Relaxed structures: SrGa4O7

In SrGa4O7, one Ga atom in 8 (site 1 of 2) was replaced by Ti or Hg. All runs used one cell of 24 atoms, in which the atoms and the lattice relaxed.

Ti substituting for Ga (site 1 of 2) in SrGa4O7 (C2/c), 1 in 8, spin-polarized, relaxed in r2SCAN:
24
Lattice="-1.6554 0.0157 5.4428 6.8409 -4.7124 -0.1132 6.7881 4.6352 -0.103" pbc="T T T"
O 1.494 -0.463 0.236
O 9.291 0.587 0.196
O 8.322 -2.376 0.664
Ga 10.988 0.779 0.878
Ti 7.94 -0.605 0.976
Ga 4.782 -0.594 1.297
Sr 6.318 2.994 1.253
O 6.337 0.331 1.625
Ga 1.81 0.749 1.595
O 4.677 -2.303 1.831
O 3.55 0.474 2.205
O 11.299 -0.426 2.265
O 8.388 -0.652 2.989
O 0.665 0.409 2.971
O 7.44 2.269 3.304
Ga 10.117 -0.866 3.604
Ga 7.171 0.536 3.753
Sr 5.604 -3.08 3.959
Ga 3.951 0.565 4.021
Ga 0.986 -0.842 4.309
O 5.567 -0.285 4.346
O 3.744 2.271 4.536
O 2.736 -0.536 4.919
O 10.508 0.325 4.987

Ti substituting for Ga (site 1 of 2) in SrGa4O7 (C2/c), 1 in 8, spin-polarized, relaxed in PBEsol:
24
Lattice="-1.6668 0.0004 5.4277 6.8475 -4.6741 -0.112 6.8486 4.676 -0.1117" pbc="T T T"
O 1.486 -0.436 0.238
O 9.347 0.577 0.183
O 8.271 -2.313 0.667
Ti 7.992 -0.547 0.947
Ga 11.049 0.836 0.874
Sr 6.389 3.061 1.235
Ga 4.797 -0.584 1.292
O 6.389 0.318 1.625
Ga 1.823 0.768 1.606
O 4.63 -2.285 1.866
O 3.59 0.543 2.186
O 11.4 -0.369 2.261
O 8.479 -0.557 2.893
O 0.656 0.433 2.97
O 7.459 2.318 3.28
Ga 10.188 -0.817 3.579
Ga 7.19 0.568 3.692
Sr 5.582 -3.077 3.956
Ga 3.969 0.584 4.019
Ga 0.986 -0.838 4.3
O 5.599 -0.274 4.363
O 3.757 2.29 4.562
O 2.757 -0.558 4.89
O 10.568 0.385 4.965

Hg substituting for Ga (site 1 of 2) in SrGa4O7 (C2/c), 1 in 8, spin-polarized, relaxed in r2SCAN:
24
Lattice="-1.6131 0.0992 5.4972 6.9928 -4.9032 -0.0877 6.6652 4.4216 -0.0135" pbc="T T T"
O 1.473 -0.459 0.21
O 9.343 0.593 0.367
O 8.85 -2.632 0.61
Ga 11.045 0.46 0.981
Hg 7.759 -1.028 1.19
Ga 4.74 -0.753 1.328
Sr 6.173 2.81 1.33
O 6.236 0.304 1.503
Ga 1.866 0.695 1.607
O 5.042 -2.449 1.822
O 3.529 0.233 2.309
O 11.285 -0.748 2.37
O 0.691 0.419 2.975
O 8.328 -0.951 3.389
O 7.296 2.08 3.401
Ga 10.163 -1.156 3.759
Sr 5.887 -3.172 4.014
Ga 7.259 0.42 4.105
Ga 3.973 0.454 4.116
Ga 0.986 -0.831 4.339
O 5.588 -0.451 4.303
O 3.721 2.164 4.589
O 2.72 -0.619 5.005
O 10.588 0.03 5.132

Hg substituting for Ga (site 1 of 2) in SrGa4O7 (C2/c), 1 in 8, spin-polarized, relaxed in PBEsol:
24
Lattice="-1.6127 0.1036 5.4897 6.993 -4.8963 -0.0911 6.6646 4.414 -0.0096" pbc="T T T"
O 1.458 -0.462 0.216
O 9.335 0.593 0.362
O 8.833 -2.629 0.581
Ga 11.045 0.457 0.975
Hg 7.759 -1.026 1.173
Ga 4.747 -0.749 1.34
Sr 6.175 2.816 1.333
O 6.25 0.314 1.506
Ga 1.859 0.702 1.609
O 5.039 -2.451 1.839
O 3.533 0.258 2.308
O 11.3 -0.76 2.362
O 0.677 0.426 2.977
O 8.327 -0.964 3.373
O 7.288 2.083 3.385
Ga 10.163 -1.151 3.751
Sr 5.886 -3.176 4.007
Ga 7.261 0.414 4.081
Ga 3.977 0.463 4.122
Ga 0.985 -0.83 4.34
O 5.588 -0.464 4.284
O 3.729 2.172 4.616
O 2.724 -0.625 5.005
O 10.603 0.043 5.122
